Crystal record: Fe2HfTiO6 (R3)

Fe2HfTiO6 was modelled from Ni2HfTiO6 (R3; itself made from MnTiO3 by substitution) by replacing Ni by Fe.

How was it computed?
LDA: plane-wave DFT (VASP), gave the structure
MACE-MPA-0: machine-learned potential, relaxed for itself

Computing times, on virtual CPUs of a shared server
Method | k-points | One run
LDA (VASP) | 8×8×8 | 3 min on 8 CPUs
MACE-MPA-0 | n/a | under 1 s on 1 CPU
One run is the wall time to compute the 10-atom cell from scratch, at fixed geometry with those k-points, plus any analysis of its bands, orbitals and charges, which differs between methods.

The density of states is a broadened average over interpolated bands, and can be 20% or more from the value at the Fermi level itself. LDA often misses the gap of magnetic compounds like this one. Bulk Fe2HfTiO6 was computed with parallel spins. At its relaxed geometry under LDA, one antiparallel start ends about 45 meV per magnetic atom higher, and no other order was tried.

Where are the atoms?
data_Fe2HfTiO6
_symmetry_space_group_name_H-M 'R3'
_symmetry_Int_Tables_number 146
_cell_length_a 4.938
_cell_length_b 4.938
_cell_length_c 14.077
_cell_angle_alpha 90
_cell_angle_beta 90
_cell_angle_gamma 120
loop_
_atom_site_label
_atom_site_fract_x
_atom_site_fract_y
_atom_site_fract_z
O1 0.3237 0.3043 0.1041
O2 0.0176 0.3573 0.2775
Ti1 0 0 0.012
Fe1 0 0 0.2082
Fe2 0 0 0.6968
Hf1 0 0 0.5055

What does the calculation predict?
Property | Method and value
Formation energy (eV/atom) | LDA gives −2.626
Spin moment per atom (μB) | LDA gives 0.40
Volume per atom (Å³) | LDA gives 9.91, MACE-MPA-0 gives 11.57
Bulk modulus (GPa) | MACE-MPA-0 gives 153
Density of states at E_F (states/eV per atom) | LDA gives 0.61

It has no band gap in LDA, and the states at the Fermi level are mainly Fe d. Local-orbital revPBE in the program SIESTA disagrees on the spin moment per atom, giving 0.75 μB.

What is known of its stability?
At 0 K, MACE-MPA-0 finds no imaginary vibration in a supercell of 80 atoms.